Relaxed structures: Zn3N2

In Zn3N2, one N atom in 16 (site 1 of 2) was replaced by Ge or Se. All runs used one cell of 40 atoms, in which the atoms and the lattice relaxed.

Zn3N2 (Ia-3), relaxed in r2SCAN50:
{"group": "Ia-3", "cell": {"a": 9.65}, "sites": [["N", "8b", 0.25, 0.25, 0.25], ["N", "24d", 0, 0.25, 0.4773], ["Zn", "48e", 0.1048, 0.1505, 0.6238]]}

Ge substituting for N (site 1 of 2) in Zn3N2 (Ia-3), 1 in 16, spin-polarized, relaxed in r2SCAN:
{"group": "R-3", "cell": {"a": 14.146, "c": 8.317}, "sites": [["Ge", "3a", 0, 0, 0], ["N", "9e", 0, 0.5, 0], ["N", "18f", 0.0004, 0.2509, 0.9882], ["N", "18f", 0.078, 0.1725, 0.6534], ["Zn", "18f", 0.0093, 0.7298, 0.2495], ["Zn", "18f", 0.0119, 0.5361, 0.2398], ["Zn", "18f", 0.0678, 0.1531, 0.373], ["Zn", "18f", 0.0742, 0.8905, 0.8913]]}

Ge substituting for N (site 1 of 2) in Zn3N2 (Ia-3), 1 in 16, spin-polarized, relaxed in PBEsol:
{"group": "R-3", "cell": {"a": 14.113, "c": 8.282}, "sites": [["Ge", "3a", 0, 0, 0], ["N", "9e", 0, 0.5, 0], ["N", "18f", 0.0011, 0.2517, 0.9885], ["N", "18f", 0.0781, 0.1718, 0.655], ["Zn", "18f", 0.0098, 0.7298, 0.2487], ["Zn", "18f", 0.0135, 0.5373, 0.2396], ["Zn", "18f", 0.0682, 0.1527, 0.3712], ["Zn", "18f", 0.0746, 0.8901, 0.8933]]}

Ge substituting for N (site 1 of 2) in Zn3N2 (Ia-3), 1 in 16, spin-polarized, relaxed in r2SCAN+rVV10:
{"group": "R-3", "cell": {"a": 14.095, "c": 8.291}, "sites": [["Ge", "3a", 0, 0, 0], ["N", "9e", 0, 0.5, 0], ["N", "18f", 0.0003, 0.2504, 0.9875], ["N", "18f", 0.0775, 0.1728, 0.6529], ["Zn", "18f", 0.009, 0.7299, 0.2507], ["Zn", "18f", 0.0115, 0.5358, 0.2398], ["Zn", "18f", 0.0673, 0.1533, 0.373], ["Zn", "18f", 0.0749, 0.8911, 0.8913]]}

Ge substituting for N (site 1 of 2) in Zn3N2 (Ia-3), 1 in 16, spin-polarized, relaxed in HSE06:
{"group": "R-3", "cell": {"a": 14.195, "c": 8.328}, "sites": [["Ge", "3a", 0, 0, 0], ["N", "9e", 0, 0.5, 0], ["N", "18f", 0.0005, 0.2509, 0.9881], ["N", "18f", 0.0777, 0.1726, 0.6527], ["Zn", "18f", 0.0088, 0.7299, 0.2501], ["Zn", "18f", 0.0118, 0.536, 0.2395], ["Zn", "18f", 0.0674, 0.1532, 0.3741], ["Zn", "18f", 0.075, 0.8914, 0.8923]]}

Ge substituting for N (site 1 of 2) in Zn3N2 (Ia-3), 1 in 16, spin-polarized, relaxed in r2SCAN50:
{"group": "R-3", "cell": {"a": 14.042, "c": 8.26}, "sites": [["Ge", "3a", 0, 0, 0], ["N", "9e", 0, 0.5, 0], ["N", "18f", 0.0003, 0.7505, 0.0139], ["N", "18f", 0.0764, 0.1738, 0.6516], ["Zn", "18f", 0.0074, 0.7305, 0.2541], ["Zn", "18f", 0.009, 0.5332, 0.2394], ["Zn", "18f", 0.0661, 0.1546, 0.3771], ["Zn", "18f", 0.0771, 0.8935, 0.8917]]}

Se substituting for N (site 1 of 2) in Zn3N2 (Ia-3), 1 in 16, relaxed in r2SCAN:
{"group": "R-3", "cell": {"a": 14.07, "c": 8.434}, "sites": [["N", "9e", 0, 0.5, 0], ["N", "18f", 0.0016, 0.2476, 0.9854], ["N", "18f", 0.0774, 0.1731, 0.6525], ["Se", "3a", 0, 0, 0], ["Zn", "18f", 0.0083, 0.7283, 0.2529], ["Zn", "18f", 0.0104, 0.5338, 0.237], ["Zn", "18f", 0.0672, 0.1534, 0.3749], ["Zn", "18f", 0.0788, 0.8881, 0.8834]]}

Se substituting for N (site 1 of 2) in Zn3N2 (Ia-3), 1 in 16, relaxed in PBEsol:
{"group": "R-3", "cell": {"a": 14.022, "c": 8.406}, "sites": [["N", "9e", 0, 0.5, 0], ["N", "18f", 0.002, 0.2481, 0.9858], ["N", "18f", 0.0775, 0.1727, 0.6533], ["Se", "3a", 0, 0, 0], ["Zn", "18f", 0.0086, 0.7283, 0.2519], ["Zn", "18f", 0.0114, 0.5345, 0.2369], ["Zn", "18f", 0.0675, 0.1532, 0.3737], ["Zn", "18f", 0.0788, 0.8878, 0.8843]]}

Se substituting for N (site 1 of 2) in Zn3N2 (Ia-3), 1 in 16, relaxed in r2SCAN+rVV10:
{"group": "R-3", "cell": {"a": 14.014, "c": 8.411}, "sites": [["N", "9e", 0, 0.5, 0], ["N", "18f", 0.0014, 0.2471, 0.9847], ["N", "18f", 0.0769, 0.1734, 0.6521], ["Se", "3a", 0, 0, 0], ["Zn", "18f", 0.008, 0.7283, 0.254], ["Zn", "18f", 0.0097, 0.5332, 0.2371], ["Zn", "18f", 0.0668, 0.1537, 0.375], ["Zn", "18f", 0.079, 0.8884, 0.883]]}

Se substituting for N (site 1 of 2) in Zn3N2 (Ia-3), 1 in 16, relaxed in HSE06:
{"group": "R-3", "cell": {"a": 14.108, "c": 8.467}, "sites": [["N", "9e", 0, 0.5, 0], ["N", "18f", 0.0011, 0.2468, 0.9852], ["N", "18f", 0.0769, 0.1735, 0.6515], ["Se", "3a", 0, 0, 0], ["Zn", "18f", 0.0075, 0.7287, 0.2545], ["Zn", "18f", 0.0089, 0.5323, 0.2372], ["Zn", "18f", 0.0668, 0.1542, 0.3771], ["Zn", "18f", 0.0791, 0.8891, 0.8828]]}
